Computed properties of Ca3MgIn16 (Pm)

This crystal was modelled from MgB4 (Pnma) by replacing 75% of the Mg by Ca in an ordered pattern, then replacing B by In.

How was it computed?
Structure relaxed by PBEsol in the program VASP. Also run on that structure: r2SCAN (VASP). Relaxed separately: the machine-learned potential SevenNet-l3i5.

Computing times, on virtual CPUs of a shared Intel Xeon server
Method | k-points | One run
PBEsol (VASP) | 4×5×3 | 4.8 min on 16 CPUs
r2SCAN (VASP) | 4×5×3 | 10 min on 16 CPUs
rMS-RPBEl (VASP) | 4×5×3 | 6.1 min on 16 CPUs
SevenNet-l3i5 | n/a | under 1 s on 1 CPU
One run is the wall time to compute the 20-atom cell from scratch, at fixed geometry with those k-points, plus any analysis of its bands, orbitals and charges, which differs between methods.

An atom moved by 2.6 Å as the cell relaxed, so its bonds may not be those that it was built with. The cell's proportions changed by 46% as it relaxed. A machine-learned potential finds that this structure, once disturbed, distorts and gains at least 25 meV per atom. The density of states is a broadened average over interpolated bands, and can be 20% or more from the value at the Fermi level itself.

What does the calculation predict?
Formation energy (eV/atom): PBEsol gives −0.165, SevenNet-l3i5 gives −0.172
Volume per atom (Å³): PBEsol gives 26.05, SevenNet-l3i5 gives 27.51
Density of states within 0.4 eV of E_F (states/eV per atom): PBEsol gives 0.45, r2SCAN gives 0.41

It has no band gap in PBEsol.

Where are the atoms?
The crystal is monoclinic (Pm). Its primitive cell in POSCAR format:
Ca3MgIn16
1.0
6.2718 0 -0.0753
0 6.0637 0
-0.0591 0 13.7017
In Ca Mg
16 3 1
Direct
0.6756 0.25 0.2414
0.3282 0.75 0.768
0.8171 0.75 0.7295
0.1741 0.25 0.2624
0.4318 0.25 0.4471
0.5202 0.75 0.5362
0.051 0.75 0.9488
0.9442 0.25 0.0559
0.6265 0.0103 0.9037
0.3873 0.9914 0.0932
0.8868 0.9899 0.4106
0.1162 0.0127 0.6024
0.1162 0.4873 0.6024
0.8868 0.5101 0.4106
0.3873 0.5086 0.0932
0.6265 0.4897 0.9037
0.6186 0.25 0.6677
0.8884 0.75 0.1795
0.1257 0.25 0.8324
0.3913 0.75 0.3112